Hg2Zn2S3Te (Cm)

The starting structure is that of ZnS (F-43m), with 1/2 of the Zn replaced by Hg and 1/4 of the S replaced by Te in one ordered arrangement.

How was it computed?
r2SCAN: meta-GGA DFT (VASP), gave the structure
HSE06: hybrid DFT (VASP), at the r2SCAN geometry
PBEsol: plane-wave DFT (VASP), relaxed for itself

Computing times, on virtual CPUs of a shared Intel Xeon server
Method | k-points | One run
r2SCAN (VASP) | 7×7×4 | not given
PBEsol (VASP) | 7×7×4 | not given
TM (VASP) | 7×7×4 | not given
SCAN (GPAW) | 7×7×4 | 7.5 min on 8 CPUs
HSE06 (VASP) | 4×4×2 | not given
HSE12s (VASP) | 4×4×2 | not given
One run is the wall time to compute the 8-atom cell from scratch, at fixed geometry with those k-points, plus any analysis of its bands, orbitals and charges, which differs between methods.

Spin-orbit coupling is left out of the properties listed below, though the crystal holds Hg and Te. The formation energy's elemental references include the S8 molecule. Optical values are for the mean permittivity over polarisations, from direct transitions, broadened by 0.1 eV or more, and lack excitons, local fields and phonons. They have a k-mesh of their own (10×10×6), which can leave them a few per cent off. For HSE06 they come from the transitions of r2SCAN, all moved by the difference between the direct gaps, which can jump by a few tenths of an eV where that gap changes its k-point or its bands. The onset of absorption is not the band gap. In tests on known crystals, it was typically 23% too low in PBEsol and 8% too low in r2SCAN, but 9% too high with the hybrid HSE06. In tests on transparent crystals, the index at 589 nm was typically 11% too high in PBEsol and 6% too high in r2SCAN, and 3 or 4% off with the hybrid HSE06.

Where are the atoms?
The crystal is monoclinic (Cm). Its primitive cell in POSCAR format:
Hg2Zn2S3Te
1.0
6.8428 -2.0658 -0.0095
6.8428 2.0658 -0.0095
-1.254 0 7.0234
S Zn Te Hg
3 2 1 2
Direct
0.1796 0.1796 0.0693
0.6736 0.6736 0.5463
0.9484 0.9484 0.3179
0.0072 0.0072 0.0281
0.5025 0.5025 0.4782
0.4434 0.4434 0.8142
0.7588 0.7588 0.25
0.2366 0.2366 0.7459

What is known of its stability?
At 0 K, the machine-learned potential SevenNet-l3i5 finds no imaginary vibration in a supercell of 64 atoms.

What does the calculation predict?
Property | Method and value
Band gap (eV) | r2SCAN gives 0.43, HSE06 gives 0.99, PBEsol gives 0.03
Formation energy (eV/atom) | r2SCAN gives −0.489, PBEsol gives −0.395
Volume per atom (Å³) | r2SCAN gives 24.81, PBEsol gives 24.28
Onset of strong absorption (10 per μm), in eV | r2SCAN gives 2.22, HSE06 gives 2.59, PBEsol gives 1.88
Reflectance at 589 nm (%) | r2SCAN gives 25.8, HSE06 gives 23.7, PBEsol gives 29.2

In r2SCAN the gap is direct; the valence edge is mainly Te p and S p; the conduction edge is mainly Hg s and S s.